Relaxed structures: Pt4GeSi

In Pt4GeSi, one Ge atom in 4 was replaced by In or Sb. All runs used one cell of 24 atoms, in which the atoms and the lattice relaxed.

Pt4GeSi (Cmmm), relaxed in r2SCAN (VASP):
{"group": "Cmmm", "cell": {"a": 5.62, "b": 6.071, "c": 5.638}, "sites": [["Ge", "2a", 0, 0, 0], ["Pt", "8m", 0.25, 0.25, 0.2556], ["Si", "2c", 0, 0.5, 0.5]]}

In substituting for Ge in Pt4GeSi (Cmmm), 1 in 4, relaxed in r2SCAN (VASP):
{"group": "Fmmm", "cell": {"a": 11.321, "b": 11.429, "c": 12.139}, "sites": [["Ge", "4b", 0, 0, 0.5], ["Ge", "8d", 0.25, 0, 0.25], ["In", "4a", 0, 0, 0], ["Pt", "32p", 0.1243, 0.1264, 0.3768], ["Pt", "32p", 0.129, 0.1333, 0.1322], ["Si", "8c", 0, 0.25, 0.25], ["Si", "8e", 0.25, 0.25, 0]]}

In substituting for Ge in Pt4GeSi (Cmmm), 1 in 4, relaxed in PBE (VASP):
{"group": "Fmmm", "cell": {"a": 11.381, "b": 11.505, "c": 12.28}, "sites": [["Ge", "4b", 0, 0, 0.5], ["Ge", "8d", 0.25, 0, 0.25], ["In", "4a", 0, 0, 0], ["Pt", "32p", 0.1244, 0.1266, 0.3768], ["Pt", "32p", 0.1288, 0.1335, 0.1323], ["Si", "8c", 0, 0.25, 0.25], ["Si", "8e", 0.25, 0.25, 0]]}

Sb substituting for Ge in Pt4GeSi (Cmmm), 1 in 4, relaxed in r2SCAN (VASP):
{"group": "Fmmm", "cell": {"a": 11.214, "b": 11.273, "c": 12.474}, "sites": [["Ge", "4b", 0, 0, 0.5], ["Ge", "8d", 0.25, 0, 0.25], ["Pt", "32p", 0.1247, 0.1269, 0.377], ["Pt", "32p", 0.1275, 0.1309, 0.132], ["Sb", "4a", 0, 0, 0], ["Si", "8c", 0, 0.25, 0.25], ["Si", "8e", 0.25, 0.25, 0]]}

Sb substituting for Ge in Pt4GeSi (Cmmm), 1 in 4, relaxed in PBE (VASP):
{"group": "Fmmm", "cell": {"a": 11.284, "b": 11.353, "c": 12.595}, "sites": [["Ge", "4b", 0, 0, 0.5], ["Ge", "8d", 0.25, 0, 0.25], ["Pt", "32p", 0.1247, 0.1271, 0.3769], ["Pt", "32p", 0.1275, 0.1312, 0.1319], ["Sb", "4a", 0, 0, 0], ["Si", "8c", 0, 0.25, 0.25], ["Si", "8e", 0.25, 0.25, 0]]}
